Relaxed structures: HfZr3CN3

The amount of O in HfZr3CN3 was varied, by putting it in place of one N atom (next to 1 Hf and 5 Zr) in cells of 32 and 16 atoms. In each cell the atoms and the lattice relaxed.

O substituting for N (next to 1 Hf and 5 Zr) in HfZr3CN3 (I4mm), 8.33% O, relaxed in PBEsol (VASP):
{"group": "I4mm", "cell": {"a": 6.455, "c": 18.331}, "sites": [["C", "2a", 0, 0, 0.2483], ["C", "2a", 0, 0, 0.7488], ["C", "4b", 0, 0.5, 0.4984], ["Hf", "2a", 0, 0, 0.1298], ["Hf", "2a", 0, 0, 0.6275], ["Hf", "4b", 0, 0.5, 0.3769], ["N", "2a", 0, 0, 0.502], ["N", "4b", 0, 0.5, 0.2521], ["N", "8c", 0.2486, 0.2486, 0.1246], ["N", "8c", 0.249, 0.249, 0.8748], ["O", "2a", 0, 0, 0.0028], ["Zr", "2a", 0, 0, 0.3727], ["Zr", "2a", 0, 0, 0.8702], ["Zr", "4b", 0, 0.5, 0.1228], ["Zr", "8c", 0.2445, 0.2445, 0.4999], ["Zr", "8c", 0.2499, 0.2499, 0.75]]}

O substituting for N (next to 1 Hf and 5 Zr) in HfZr3CN3 (I4mm), 8.33% O, relaxed in r2SCAN (VASP):
{"group": "I4mm", "cell": {"a": 6.499, "c": 18.473}, "sites": [["C", "2a", 0, 0, 0.2481], ["C", "2a", 0, 0, 0.7484], ["C", "4b", 0, 0.5, 0.4981], ["Hf", "2a", 0, 0, 0.1307], ["Hf", "2a", 0, 0, 0.6284], ["Hf", "4b", 0, 0.5, 0.3778], ["N", "2a", 0, 0, 0.5024], ["N", "4b", 0, 0.5, 0.2525], ["N", "8c", 0.2484, 0.2484, 0.1246], ["N", "8c", 0.2488, 0.2488, 0.8747], ["O", "2a", 0, 0, 0.0032], ["Zr", "2a", 0, 0, 0.3717], ["Zr", "2a", 0, 0, 0.8692], ["Zr", "4b", 0, 0.5, 0.1219], ["Zr", "8c", 0.244, 0.244, 0.4999], ["Zr", "8c", 0.2499, 0.2499, 0.7501]]}

O substituting for N (next to 1 Hf and 5 Zr) in HfZr3CN3 (I4mm), 16.7% O, relaxed in PBEsol (VASP):
16
Lattice="-2.2831 2.2831 4.5873 2.2831 -2.2831 4.5873 4.5619 4.5619 0" pbc="T T T"
C 2.281 2.281 0.03
Hf 2.281 2.281 2.246
N 2.276 -0.009 2.3
N -0.009 2.276 2.3
N 4.571 2.285 2.3
N 2.285 4.571 2.3
Zr 0 0 2.389
C 0 0 4.612
Zr 2.281 0.05 4.588
Zr 0.05 2.281 4.588
N 2.281 2.281 4.553
Zr 4.511 2.28 4.588
Zr 2.28 4.511 4.588
Hf 0 0 6.786
Zr 2.281 2.281 6.93
O 0 0 9.123

O substituting for N (next to 1 Hf and 5 Zr) in HfZr3CN3 (I4mm), 16.7% O, relaxed in r2SCAN (VASP):
16
Lattice="-2.2992 2.2992 4.6227 2.2992 -2.2992 4.6227 4.5938 4.5938 0" pbc="T T T"
C 2.297 2.297 0.035
Hf 2.297 2.297 2.246
N 2.292 -0.01 2.319
N -0.01 2.292 2.319
N 4.604 2.302 2.319
N 2.302 4.604 2.319
Zr 0 0 2.428
Zr 2.296 0.056 4.623
Zr 0.056 2.296 4.623
N 2.297 2.297 4.581
Zr 4.538 2.298 4.623
Zr 2.298 4.538 4.623
C 0 0 4.653
Hf 0 0 6.822
Zr 2.297 2.297 7.002
O 0 0 9.185
